Tetragonal KTl2NbSe4 from first principles

KTl2NbSe4 was built from RbTl2NbSe4 (I-42m) by replacing Rb by K.

We optimised the atoms and lattice with plane-wave r2SCAN in our DFT code, keeping the symmetry. We then ran the hybrid HSE06 (VASP) on the result. For comparison we relaxed it with PBEsol (our DFT code) and the machine-learned potential PET-MAD-S 1.6.

Computing times, on virtual CPUs of a shared AMD EPYC server
Method | k-points | One run
r2SCAN (our DFT code) | 5×5×5 | 77 s on 1 CPU
PBEsol (our DFT code) | 5×5×5 | 36 s on 1 CPU
rMGGAC (VASP) | 5×5×5 | not given
TPSS (VASP) | 5×5×5 | not given
DD-RSH-CAM (our DFT code) | 3×3×3 | 1.8 min on 1 CPU
HSE06 (VASP) | 3×3×3 | not given
PET-MAD-S 1.6 | n/a | under 1 s on 1 CPU
One run is the wall time to compute the 8-atom cell from scratch, at fixed geometry with those k-points, plus any analysis of its bands, orbitals and charges, which differs between methods. One run of DD-RSH-CAM (our DFT code) leaves out the run for its permittivity.

Spin-orbit coupling is left out of the properties listed below, though the crystal holds Tl.

data_KTl2NbSe4
_symmetry_space_group_name_H-M 'I-42m'
_symmetry_Int_Tables_number 121
_cell_length_a 7.941
_cell_length_b 7.941
_cell_length_c 8.066
_cell_angle_alpha 90
_cell_angle_beta 90
_cell_angle_gamma 90
loop_
_atom_site_label
_atom_site_fract_x
_atom_site_fract_y
_atom_site_fract_z
Se1 0.1786 0.1786 0.334
K1 0 0 0
Nb1 0 0 0.5
Tl1 0 0.5 0

At 0 K, r2SCAN finds no imaginary vibration at the zone centre, though PET-MAD-S 1.6 finds almost no stiffness against one strain.

Band gap (eV): r2SCAN gives 2.18, HSE06 gives 2.64, PBEsol gives 1.70
Formation energy (eV/atom): r2SCAN gives −0.917, PBEsol gives −0.705, PET-MAD-S 1.6 gives −0.937
Volume per atom (Å³): r2SCAN gives 31.79, PBEsol gives 30.07, PET-MAD-S 1.6 gives 31.76
Mean static permittivity: r2SCAN gives 16.1, PBEsol gives 16.7
Bulk modulus (GPa): PBEsol gives 21
Harmonic-mean electron mass (m_e): PBEsol gives 0.913
Harmonic-mean hole mass (m_e): r2SCAN gives 0.55, PBEsol gives 0.48
Mean electronic permittivity: r2SCAN gives 6.20, PBEsol gives 7.39

In r2SCAN the gap is nearly direct; the valence edge is mainly Se p.